Relaxed structures: Co4PtNi4

Films of Co4PtNi4 with (110) faces were cut to different thicknesses. Each has the bulk's composition, and bare surfaces. Indices refer to the conventional cell of the ordered crystal (I4/mmm). The in-plane lattice was held at the bulk's, and all atoms relaxed.

The (110) surface of Co4PtNi4 (I4/mmm), 5.3 Å film, spin-polarized, relaxed in r2SCAN:
9
Lattice="5.608 -0.0113 0 -1.1275 3.384 0 0 0 16.6402" pbc="T T F"
Ni 0 0 6.51
Co 3.341 1.113 6.538
Co 1.139 2.26 6.538
Ni 1.742 0.58 8.32
Pt -0.564 1.692 8.32
Ni 2.739 2.792 8.32
Ni 0 0 10.13
Co 3.341 1.113 10.103
Co 1.139 2.26 10.103

The (110) surface of Co4PtNi4 (I4/mmm), 5.3 Å film, spin-polarized, relaxed in PBEsol:
9
Lattice="5.5774 0 0 -1.1146 3.3452 0 0 0 16.6402" pbc="T T F"
Ni 0 0 6.532
Co 3.254 1.084 6.56
Co 1.209 2.261 6.56
Ni 1.713 0.571 8.32
Pt -0.557 1.673 8.32
Ni 2.75 2.775 8.32
Ni 0 0 10.108
Co 3.254 1.084 10.08
Co 1.209 2.261 10.08

The (110) surface of Co4PtNi4 (I4/mmm), 10.6 Å film, spin-polarized, relaxed in r2SCAN (doubtful: the run may have ended in a false, metastable or unconverged electronic or spin state):
18
Lattice="5.608 -0.0113 0 -1.1275 3.384 0 0 0 21.9315" pbc="T T F"
Ni 0 0 6.518
Co 3.27 1.09 6.533
Co 1.21 2.283 6.533
Ni 1.73 0.576 8.296
Pt -0.564 1.692 8.292
Ni 2.75 2.796 8.296
Ni 0 0 10.136
Co 3.322 1.107 10.132
Co 1.159 2.266 10.132
Co 1.722 0.574 11.8
Ni -0.564 1.692 11.796
Co 2.758 2.799 11.8
Pt 0 0 13.64
Ni 3.314 1.104 13.635
Ni 1.166 2.268 13.635
Co 1.774 0.591 15.399
Ni -0.564 1.692 15.414
Co 2.706 2.782 15.399

The (110) surface of Co4PtNi4 (I4/mmm), 10.6 Å film, spin-polarized, relaxed in PBEsol:
18
Lattice="5.5774 0 0 -1.1146 3.3452 0 0 0 21.9315" pbc="T T F"
Ni 0 0 6.528
Co 3.248 1.082 6.579
Co 1.215 2.263 6.579
Ni 1.715 0.571 8.317
Pt -0.557 1.673 8.287
Ni 2.748 2.774 8.317
Ni 0 0 10.138
Co 3.313 1.104 10.138
Co 1.15 2.242 10.138
Co 1.707 0.569 11.794
Ni -0.557 1.673 11.793
Co 2.755 2.776 11.794
Pt 0 0 13.645
Ni 3.305 1.101 13.614
Ni 1.158 2.244 13.614
Co 1.772 0.59 15.352
Ni -0.557 1.673 15.403
Co 2.691 2.755 15.352

The (110) surface of Co4PtNi4 (I4/mmm), 15.9 Å film, spin-polarized, relaxed in r2SCAN:
27
Lattice="5.608 -0.0113 0 -1.1275 3.384 0 0 0 27.2229" pbc="T T F"
Ni 0 0 6.476
Co 3.344 1.114 6.505
Co 1.137 2.259 6.505
Ni 1.742 0.58 8.278
Pt -0.564 1.692 8.263
Ni 2.739 2.792 8.278
Ni 0 0 10.124
Co 3.321 1.107 10.103
Co 1.159 2.266 10.103
Co 1.726 0.575 11.794
Ni -0.564 1.692 11.779
Co 2.755 2.798 11.794
Pt 0 0 13.611
Ni 3.308 1.102 13.611
Ni 1.172 2.27 13.611
Co 1.726 0.575 15.429
Ni -0.564 1.692 15.443
Co 2.755 2.798 15.429
Ni 0 0 17.098
Co 3.321 1.107 17.12
Co 1.159 2.266 17.12
Ni 1.742 0.58 18.945
Ni 2.739 2.792 18.945
Pt -0.564 1.692 18.96
Ni 0 0 20.747
Co 3.344 1.114 20.718
Co 1.137 2.259 20.718

The (110) surface of Co4PtNi4 (I4/mmm), 15.9 Å film, spin-polarized, relaxed in PBEsol:
27
Lattice="5.5774 0 0 -1.1146 3.3452 0 0 0 27.2229" pbc="T T F"
Ni 0 0 6.531
Co 3.249 1.083 6.578
Co 1.213 2.263 6.578
Ni 1.716 0.572 8.318
Pt -0.557 1.673 8.289
Ni 2.747 2.774 8.318
Ni 0 0 10.138
Co 3.312 1.103 10.135
Co 1.151 2.242 10.135
Co 1.712 0.57 11.805
Ni -0.557 1.673 11.791
Co 2.751 2.775 11.805
Pt 0 0 13.611
Ni 3.295 1.098 13.611
Ni 1.168 2.248 13.611
Co 1.712 0.57 15.418
Ni -0.557 1.673 15.431
Co 2.751 2.775 15.418
Ni 0 0 17.085
Co 3.312 1.103 17.088
Co 1.151 2.242 17.088
Ni 1.716 0.572 18.905
Pt -0.557 1.673 18.934
Ni 2.747 2.774 18.905
Co 3.249 1.083 20.644
Co 1.213 2.263 20.644
Ni 0 0 20.692

The (110) surface of Co4PtNi4 (I4/mmm), 21.2 Å film, spin-polarized, relaxed in r2SCAN (doubtful: the run may have ended in a false, metastable or unconverged electronic or spin state):
36
Lattice="5.608 -0.0113 0 -1.1275 3.384 0 0 0 32.5143" pbc="T T F"
Ni 0 0 6.492
Co 3.269 1.089 6.508
Co 1.211 2.283 6.508
Ni 1.73 0.576 8.273
Pt -0.564 1.692 8.265
Ni 2.751 2.796 8.273
Ni 0 0 10.111
Co 3.327 1.109 10.105
Co 1.153 2.264 10.105
Co 1.727 0.575 11.778
Ni -0.564 1.692 11.768
Co 2.754 2.797 11.778
Pt 0 0 13.599
Ni 3.308 1.102 13.6
Ni 1.173 2.271 13.6
Co 1.724 0.574 15.416
Ni -0.564 1.692 15.429
Co 2.757 2.798 15.416
Ni 0 0 17.085
Co 3.32 1.106 17.098
Co 1.16 2.266 17.098
Ni 1.737 0.579 18.914
Pt -0.564 1.692 18.916
Ni 2.744 2.794 18.914
Ni 0 0 20.746
Co 3.318 1.105 20.736
Co 1.163 2.267 20.736
Co 1.717 0.572 22.409
Ni -0.564 1.692 22.404
Co 2.763 2.801 22.409
Pt 0 0 24.249
Ni 3.314 1.104 24.241
Ni 1.166 2.268 24.241
Co 1.775 0.591 26.006
Ni -0.564 1.692 26.023
Co 2.705 2.781 26.006

The (110) surface of Co4PtNi4 (I4/mmm), 21.2 Å film, spin-polarized, relaxed in PBEsol:
36
Lattice="5.5774 0 0 -1.1146 3.3452 0 0 0 32.5143" pbc="T T F"
Ni 0 0 6.528
Co 3.25 1.083 6.577
Co 1.213 2.262 6.577
Ni 1.716 0.572 8.316
Pt -0.557 1.673 8.287
Ni 2.747 2.773 8.316
Ni 0 0 10.136
Co 3.312 1.104 10.135
Co 1.151 2.242 10.135
Co 1.711 0.57 11.803
Ni -0.557 1.673 11.79
Co 2.751 2.775 11.803
Pt 0 0 13.612
Ni 3.294 1.097 13.612
Ni 1.169 2.248 13.612
Co 1.714 0.571 15.415
Ni -0.557 1.673 15.431
Co 2.749 2.774 15.415
Ni 0 0 17.083
Co 3.306 1.102 17.099
Co 1.156 2.244 17.099
Ni 1.726 0.575 18.903
Pt -0.557 1.673 18.902
Ni 2.737 2.77 18.903
Ni 0 0 20.724
Co 3.309 1.102 20.711
Co 1.154 2.243 20.711
Co 1.708 0.569 22.38
Ni -0.557 1.673 22.378
Co 2.755 2.776 22.38
Pt 0 0 24.227
Ni 3.304 1.101 24.198
Ni 1.159 2.244 24.198
Co 1.77 0.59 25.937
Co 2.692 2.755 25.937
Ni -0.557 1.673 25.986
